Relaxed structures: CaFeC

The outermost plane of Ca on both faces of a (100) film of CaFeC was replaced by Sr, Y or Cd. The film has 21 atoms in its cell. They relaxed, at the in-plane lattice that an earlier step gave it.

A (100) film of CaFeC, about 12 Å thick (on the ordered crystal's own axes), relaxed in PBEsol:
21
Lattice="3.424 0 0 0 7.9786 0 0 0 23.272" pbc="T T F"
Ca 1.712 2.189 6.483
C 1.712 7.178 6.623
Fe 0 7.906 6.555
Ca 0 5.618 8.071
Fe 1.712 0.026 8.246
C 0 0.86 8.212
Fe 0 0.016 9.929
Ca 1.712 2.38 9.921
C 1.712 7.159 9.952
Fe 1.712 0.051 11.636
C 0 0.895 11.636
Ca 0 5.677 11.636
Fe 0 0.016 13.343
C 1.712 7.159 13.32
Ca 1.712 2.38 13.351
Fe 1.712 0.026 15.026
C 0 0.86 15.06
Ca 0 5.618 15.202
C 1.712 7.178 16.649
Fe 0 7.906 16.717
Ca 1.712 2.189 16.789

A (100) film of CaFeC, about 12 Å thick (on the ordered crystal's own axes), relaxed in r2SCAN:
21
Lattice="3.424 0 0 0 7.9786 0 0 0 23.272" pbc="T T F"
Ca 1.712 2.21 6.437
Fe 0 7.908 6.523
C 1.712 7.171 6.601
Ca 0 5.598 8.036
Fe 1.712 0.024 8.221
C 0 0.849 8.191
Fe 0 0.016 9.918
Ca 1.712 2.396 9.908
C 1.712 7.168 9.942
Fe 1.712 0.052 11.636
C 0 0.888 11.636
Ca 0 5.665 11.636
C 1.712 7.168 13.33
Fe 0 0.016 13.354
Ca 1.712 2.396 13.364
Fe 1.712 0.024 15.052
C 0 0.849 15.082
Ca 0 5.598 15.236
C 1.712 7.171 16.671
Fe 0 7.908 16.749
Ca 1.712 2.21 16.835

A (100) film of CaFeC, about 12 Å thick (on the ordered crystal's own axes), with Sr for the outermost Ca, relaxed in PBEsol:
21
Lattice="3.424 0 0 0 7.9786 0 0 0 23.2958" pbc="T T F"
Sr 1.712 2.27 6.33
Fe 0 7.853 6.564
C 1.712 7.129 6.653
Ca 0 5.622 8.146
C 0 0.846 8.211
Fe 1.712 0.022 8.252
Fe 0 0.026 9.939
Ca 1.712 2.383 9.919
C 1.712 7.167 9.965
Fe 1.712 0.064 11.648
C 0 0.905 11.648
Ca 0 5.686 11.648
C 1.712 7.167 13.33
Fe 0 0.026 13.356
Ca 1.712 2.383 13.377
Fe 1.712 0.022 15.044
C 0 0.846 15.085
Ca 0 5.622 15.149
C 1.712 7.129 16.643
Fe 0 7.853 16.732
Sr 1.712 2.27 16.966

A (100) film of CaFeC, about 12 Å thick (on the ordered crystal's own axes), with Sr for the outermost Ca, relaxed in r2SCAN:
21
Lattice="3.424 0 0 0 7.9786 0 0 0 23.2958" pbc="T T F"
Sr 1.712 2.29 6.271
Fe 0 7.848 6.532
C 1.712 7.119 6.631
Ca 0 5.606 8.123
Fe 1.712 0.02 8.226
C 0 0.834 8.187
Fe 0 0.027 9.928
Ca 1.712 2.399 9.903
C 1.712 7.178 9.956
Fe 1.712 0.068 11.648
C 0 0.9 11.648
Ca 0 5.676 11.648
C 1.712 7.178 13.34
Fe 0 0.027 13.368
Ca 1.712 2.399 13.393
Fe 1.712 0.02 15.07
C 0 0.834 15.109
Ca 0 5.606 15.173
C 1.712 7.119 16.665
Fe 0 7.848 16.764
Sr 1.712 2.29 17.025

A (100) film of CaFeC, about 12 Å thick (on the ordered crystal's own axes), with Y for the outermost Ca, relaxed in PBEsol:
21
Lattice="3.424 0 0 0 7.9786 0 0 0 23.2958" pbc="T T F"
Y 1.712 2.095 6.649
C 1.712 7.23 6.641
Fe 0 7.974 6.562
Ca 0 5.583 8.032
Fe 1.712 0.036 8.277
C 0 0.974 8.269
Fe 0 7.966 9.947
Ca 1.712 2.374 9.953
C 1.712 7.121 9.966
Fe 1.712 0.018 11.648
C 0 0.866 11.648
Ca 0 5.653 11.648
Ca 1.712 2.374 13.342
C 1.712 7.121 13.33
Fe 0 7.966 13.349
Fe 1.712 0.036 15.019
C 0 0.974 15.027
Ca 0 5.583 15.263
Y 1.712 2.095 16.647
C 1.712 7.23 16.655
Fe 0 7.974 16.734

A (100) film of CaFeC, about 12 Å thick (on the ordered crystal's own axes), with Y for the outermost Ca, relaxed in r2SCAN:
21
Lattice="3.424 0 0 0 7.9786 0 0 0 23.2958" pbc="T T F"
Fe 0 0 6.51
Y 1.712 2.118 6.608
C 1.712 7.231 6.613
Ca 0 5.569 7.991
Fe 1.712 0.041 8.241
C 0 0.967 8.252
Ca 1.712 2.383 9.94
C 1.712 7.131 9.948
Fe 0 7.962 9.933
Fe 1.712 0.006 11.648
C 0 0.842 11.648
Ca 0 5.639 11.648
C 1.712 7.131 13.348
Ca 1.712 2.383 13.356
Fe 0 7.962 13.362
C 0 0.967 15.044
Fe 1.712 0.041 15.055
Ca 0 5.569 15.304
Y 1.712 2.118 16.688
C 1.712 7.231 16.683
Fe 0 0 16.786

A (100) film of CaFeC, about 12 Å thick (on the ordered crystal's own axes), with Cd for the outermost Ca, relaxed in PBEsol:
21
Lattice="3.424 0 0 0 7.9786 0 0 0 23.2958" pbc="T T F"
C 1.712 7.608 6.494
Fe 0 0.325 6.619
Cd 1.712 2.715 6.764
Ca 0 5.619 7.723
Fe 1.712 7.911 8.276
C 0 0.717 8.412
Ca 1.712 2.19 9.948
C 1.712 6.901 9.941
Fe 0 7.718 9.958
C 0 0.63 11.648
Ca 0 5.411 11.648
Fe 1.712 7.775 11.648
Ca 1.712 2.19 13.348
Fe 0 7.718 13.338
C 1.712 6.901 13.355
C 0 0.717 14.883
Fe 1.712 7.911 15.02
Ca 0 5.619 15.572
Cd 1.712 2.715 16.532
Fe 0 0.325 16.677
C 1.712 7.608 16.802

A (100) film of CaFeC, about 12 Å thick (on the ordered crystal's own axes), with Cd for the outermost Ca, relaxed in r2SCAN:
21
Lattice="3.424 0 0 0 7.9786 0 0 0 23.2958" pbc="T T F"
C 1.712 7.585 6.481
Fe 0 0.31 6.594
Cd 1.712 2.732 6.683
Ca 0 5.597 7.69
Fe 1.712 7.908 8.256
C 0 0.714 8.392
Ca 1.712 2.213 9.925
C 1.712 6.911 9.935
Fe 0 7.729 9.948
C 0 0.634 11.648
Ca 0 5.407 11.648
Fe 1.712 7.787 11.648
Fe 0 7.729 13.348
Ca 1.712 2.213 13.371
C 1.712 6.911 13.361
C 0 0.714 14.904
Fe 1.712 7.908 15.04
Ca 0 5.597 15.605
Cd 1.712 2.732 16.613
Fe 0 0.31 16.702
C 1.712 7.585 16.815
